Orthorhombic ZrMnSi2 from first principles

The starting structure is Materials Project mp-18059.

VASP relaxed the atoms and the lattice in PBE, with PBE PAW potentials (Si, Mn_pv, Zr_sv), a 520 eV cutoff, Gaussian smearing of 0.1 eV and 5×5×5 k-points along the computed cell's own vectors. The spins are collinear and spin–orbit coupling is left out, so no moment has an orbital part. An atom's moment is the part within a sphere round it, so the atoms' moments needn't add up to the cell's. In a test, such moments on V to Ni lay typically 0.2 to 0.4 μB from measured ordered moments. In a test, a search of spin orders like the one below ended with antiparallel spins for three in four known antiferromagnets, and with parallel ones for seven in eight ferromagnets.

Computing times, on virtual CPUs of a shared server
Method | k-points | Work | Runs | Total CPU time
PBE (VASP) | 5×5×5 | 1 cell of 24 atoms, relaxed | 4 | 5.5 h
A total includes any relaxation, mostly from another method's geometry, and further runs for band edges, spin states, other properties or references, whose cells and meshes can differ.

The PBE formation energy is against the pure elements, each relaxed by the same method, and has no fitted corrections. In a test on known compounds, such values lay typically 0.05 eV per atom from measured enthalpies, and over 0.18 in one case of ten. It doesn't show whether the crystal is stable against other compounds.

The crystal is orthorhombic (Immm). Its 24-atom cell in fractional coordinates:
a, b, c = 5.151, 7.879, 9.842 Å; α, β, γ = 113.6°, 105.17°, 90°
Si 0.2446 0 0
Si 0.7554 0 0
Si 0.7544 0.5 0
Si 0.2456 0.5 0
Si 0.7981 0.7981 0.5962
Si 0.2019 0.2019 0.4038
Si 0.2115 0.7115 0.423
Si 0.7885 0.2885 0.577
Si 0.6369 0.9871 0.2739
Si 0.3631 0.0129 0.7261
Si 0.3631 0.7133 0.7261
Si 0.6369 0.2867 0.2739
Mn 0 0 0.5
Mn 0.5 0 0.5
Mn 0 0.5 0.5
Mn 0.5 0.5 0.5
Mn 0.5 0.2481 0
Mn 0.5 0.7519 0
Zr 0.9054 0.1644 0.8107
Zr 0.0946 0.8356 0.1893
Zr 0.0946 0.3537 0.1893
Zr 0.9054 0.6463 0.8107
Zr 0.3588 0.3588 0.7176
Zr 0.6412 0.6412 0.2824

Spin moments in μB, in the same order of atoms:
PBE: 0.00 0.00 0.00 0.00 −0.03 −0.03 −0.04 −0.04 −0.03 −0.03 −0.03 −0.03 1.57 1.57 1.57 1.57 0.24 0.24 −0.01 −0.01 −0.01 −0.01 −0.04 −0.04

Property | Method and value
Net spin moment of the 24-atom cell | PBE gives 6.35 μB
Formation energy | PBE gives −0.697 eV/atom
Volume | PBE gives 14.62 Å³ per atom

In PBE the state given has parallel spins, and no gap or one of under 0.1 eV. Its spins started with sizes of 4 μB on Mn. The crystal was first relaxed from a start with parallel spins, and two other patterns of signs were then tried at that geometry. The first state is the one given. The nearest other had antiparallel spins that cancel, and lay 1 meV per atom of Mn above it. So small a difference leaves the true order open. The relaxation kept the symmetry of the atoms and their starting spins. Any distortions of under 0.02 Å were then averaged out.

The measured lattice constant a is 5.1666 Å (Venturini et al., 1982), while PBE gives 5.151 Å. The measured lattice constant b is 7.8918 Å (Venturini et al., 1982), while PBE gives 7.879 Å. The measured lattice constant c is 17.324 Å (Venturini et al., 1982), while PBE gives 17.287 Å.